Trigonal RbLi2InCl6 from first principles

The starting structure is a calculated one from the Alexandria database (agm004961760).

Structure relaxed by HSE06 in our DFT code. Also run on that structure: the hybrid HSEsol+SOC (our DFT code). Relaxed separately: r2SCAN (our DFT code).

Computing times, on virtual CPUs of a shared AMD EPYC server
Method | k-points | One run
HSE06 (our DFT code) | 5×5×5 | 56 s on 4 CPUs
r2SCAN (our DFT code) | 5×5×5 | 56 s on 1 CPU
mBEEF (VASP) | 5×5×5 | not given
r2SCAN+rVV10 (our DFT code) | 5×5×5 | 26 s on 1 CPU
HSEsol+SOC (our DFT code) | 3×3×3 | 2.4 min on 4 CPUs
One run is the wall time to compute the 10-atom cell from scratch, at fixed geometry with those k-points, plus any analysis of its bands, orbitals and charges, which differs between methods. Semilocal runs correct the energies, forces and stresses of HSEsol+SOC (our DFT code) for a coarse k-mesh, and a single run's time leaves them out.

HSEsol is HSE06's screened hybrid on PBEsol in place of PBE.

The crystal is trigonal (R-3). Its primitive cell in JSON:
{"lattice_angstrom": [[-6.4568, 0.0, 0.0], [3.2284, -5.5918, 0.0], [3.2284, 1.8639, 7.8503]], "species": ["Li", "Li", "Cl", "Cl", "Cl", "Cl", "Cl", "Cl", "Rb", "In"], "fractional": [[0.6567, 0.8283, 0.485], [0.3433, 0.1717, 0.515], [0.7933, 0.5592, 0.6785], [0.2067, 0.4408, 0.3215], [0.4445, 0.8852, 0.6785], [0.5555, 0.1148, 0.3215], [0.1193, 0.234, 0.6785], [0.8807, 0.766, 0.3215], [0.0, 0.0, 0.0], [0.0, 0.5, 0.5]]}

In has 6 Cl at 2.53 Å.

Property | Method and value
Band gap (eV) | HSE06 gives 5.41, r2SCAN gives 4.63, HSEsol+SOC gives 5.32
Formation energy (eV/atom) | HSE06 gives −1.729, r2SCAN gives −1.867
Volume per atom (Å³) | HSE06 gives 28.34, r2SCAN gives 28.01
Harmonic-mean electron mass (m_e) | r2SCAN gives 0.885, HSEsol+SOC gives 0.725
Harmonic-mean hole mass (m_e) | HSEsol+SOC gives 1.61

In HSE06 the gap is indirect. The machine-learned potential PET-OMAD-S+D3(BJ) disagrees on the volume per atom, giving 25.78 Å³.

At 0 K, PBEsol in our DFT code finds no imaginary vibration at the zone centre.